Relaxed structures: InGaCdO4

One point defect at a time was put into InGaCdO4: O vacancy (next to 1 Cd and 3 In); O vacancy (next to 3 Ga); In vacancy. The perfect cell has 28 atoms. Its lattice was held, and the atoms relaxed.

InGaCdO4 (R3m), relaxed in PBEsol (Quantum ESPRESSO):
{"group": "R3m", "cell": {"a": 3.375, "c": 27.064}, "sites": [["Cd", "3a", 0, 0, 0.2227], ["Ga", "3a", 0, 0, 0.7842], ["In", "3a", 0, 0, 0.0086], ["O", "3a", 0, 0, 0.1154], ["O", "3a", 0, 0, 0.3023], ["O", "3a", 0, 0, 0.7115], ["O", "3a", 0, 0, 0.8553]]}

A neutral O vacancy (next to 1 Cd and 3 In) in InGaCdO4 (R3m), 28-atom cell, relaxed in PBEsol (Quantum ESPRESSO):
{"group": "R3m", "cell": {"a": 6.749, "c": 27.064}, "sites": [["Cd", "3a", 0, 0, 0.7621], ["Cd", "9b", 0.1691, 0.3383, 0.1123], ["Ga", "3a", 0, 0, 0.2149], ["Ga", "9b", 0.1675, 0.3349, 0.5484], ["In", "3a", 0, 0, 0.9903], ["In", "9b", 0.0062, 0.5031, 0.9926], ["O", "3a", 0, 0, 0.1444], ["O", "3a", 0, 0, 0.288], ["O", "3a", 0, 0, 0.8916], ["O", "9b", 0.0007, 0.5004, 0.698], ["O", "9b", 0.0119, 0.506, 0.2905], ["O", "9b", 0.1675, 0.3351, 0.2176], ["O", "9b", 0.1764, 0.3528, 0.4774]]}

A neutral O vacancy (next to 3 Ga) in InGaCdO4 (R3m), 28-atom cell, relaxed in PBEsol (Quantum ESPRESSO):
{"group": "R3m", "cell": {"a": 6.749, "c": 27.064}, "sites": [["Cd", "3a", 0, 0, 0.773], ["Cd", "9b", 0.1691, 0.3383, 0.1122], ["Ga", "3a", 0, 0, 0.2151], ["Ga", "9b", 0.1697, 0.3393, 0.5495], ["In", "3a", 0, 0, 0.9964], ["In", "9b", 0.0019, 0.5009, 0.99], ["O", "3a", 0, 0, 0.1442], ["O", "3a", 0, 0, 0.2877], ["O", "3a", 0, 0, 0.6939], ["O", "9b", 0.1682, 0.3363, 0.2182], ["O", "9b", 0.1688, 0.3377, 0.0317], ["O", "9b", 0.1733, 0.3467, 0.4788], ["O", "9b", 0.1737, 0.3474, 0.6213]]}

A neutral In vacancy in InGaCdO4 (R3m), 28-atom cell, spin-polarized, relaxed in PBEsol (Quantum ESPRESSO):
{"group": "R3m", "cell": {"a": 6.749, "c": 27.064}, "sites": [["Cd", "3a", 0, 0, 0.7766], ["Cd", "9b", 0.1678, 0.3356, 0.1117], ["Ga", "3a", 0, 0, 0.2151], ["Ga", "9b", 0.1667, 0.3335, 0.5508], ["In", "9b", 0.1671, 0.3343, 0.3238], ["O", "3a", 0, 0, 0.1428], ["O", "3a", 0, 0, 0.286], ["O", "3a", 0, 0, 0.6986], ["O", "3a", 0, 0, 0.8846], ["O", "9b", 0.0028, 0.5014, 0.8809], ["O", "9b", 0.0218, 0.5109, 0.2873], ["O", "9b", 0.1688, 0.3375, 0.479], ["O", "9b", 0.1929, 0.3857, 0.0348]]}
